Relaxed structures: Sr2CuO3

In Sr2CuO3, one Sr atom in 10 was replaced by Gd or Pb. All runs used one cell of 30 atoms, in which the atoms and the lattice relaxed.

Gd substituting for Sr in Sr2CuO3 (Immm), 1 in 10, spin-polarized, relaxed in PBEsol:
30
Lattice="6.8936 3.9032 0 5.1719 -1.9546 -6.2573 -5.1719 1.9546 -6.2573" pbc="T T T"
Sr 5.167 1.94 -10.689
Sr 1.714 1.952 -10.694
O 6.887 3.901 -10.563
O 1.841 1.849 -8.225
O 5.068 1.87 -8.21
O -1.724 1.953 -8.208
O 8.721 2.031 -8.21
Sr -0.005 0.003 -8.094
Gd 3.447 -0.001 -8.077
Sr 3.452 3.906 -8.098
O 1.838 -0.002 -6.315
O 5.057 0 -6.315
O 8.602 -0.01 -6.255
Cu 12.006 1.95 -6.265
Cu 1.782 1.951 -6.265
O 1.722 3.905 -6.299
O 5.186 3.911 -6.255
Cu -1.724 1.953 -6.228
Cu 5.123 1.95 -6.25
Cu 8.666 1.951 -6.25
Sr 0.009 0.001 -4.437
Sr 3.447 -0.001 -4.403
Sr 3.45 3.915 -4.432
O 5.183 1.936 -4.302
O 1.73 1.955 -4.306
O 8.606 1.964 -4.302
O -1.724 1.953 -4.13
O -0.118 0.103 -1.968
Sr 1.728 1.949 -1.837
Sr 5.165 1.949 -1.841

Pb substituting for Sr in Sr2CuO3 (Immm), 1 in 10, relaxed in PBEsol:
30
Lattice="6.9832 3.914 0 5.2376 -1.9573 -6.2538 -5.2376 1.9573 -6.2538" pbc="T T T"
Sr 5.234 1.949 -10.666
Sr 1.755 1.951 -10.661
O 0.004 0.002 -10.574
O 8.694 1.935 -8.178
O -1.746 1.957 -8.212
O 1.71 1.987 -8.173
O 5.272 1.979 -8.178
Sr 0.014 0.008 -8.095
Pb 3.492 0 -8.094
Sr 3.499 3.903 -8.089
Cu -1.746 1.957 -6.287
O -1.749 3.904 -6.257
O 5.24 3.924 -6.257
O 1.726 0.001 -6.246
O 5.258 -0.001 -6.246
Cu 8.714 1.949 -6.249
Cu 1.733 1.964 -6.245
Cu 5.252 1.965 -6.249
O 1.746 3.914 -6.239
Cu 1.758 5.865 -6.245
Sr -0.009 0.006 -4.407
Sr 3.492 0 -4.431
O -1.746 1.957 -4.371
Sr 3.495 3.922 -4.412
O 8.729 1.95 -4.319
O 1.742 1.955 -4.32
O 5.237 1.964 -4.319
O 7.019 3.884 -1.92
Sr 1.732 1.949 -1.842
Sr 5.229 1.968 -1.835
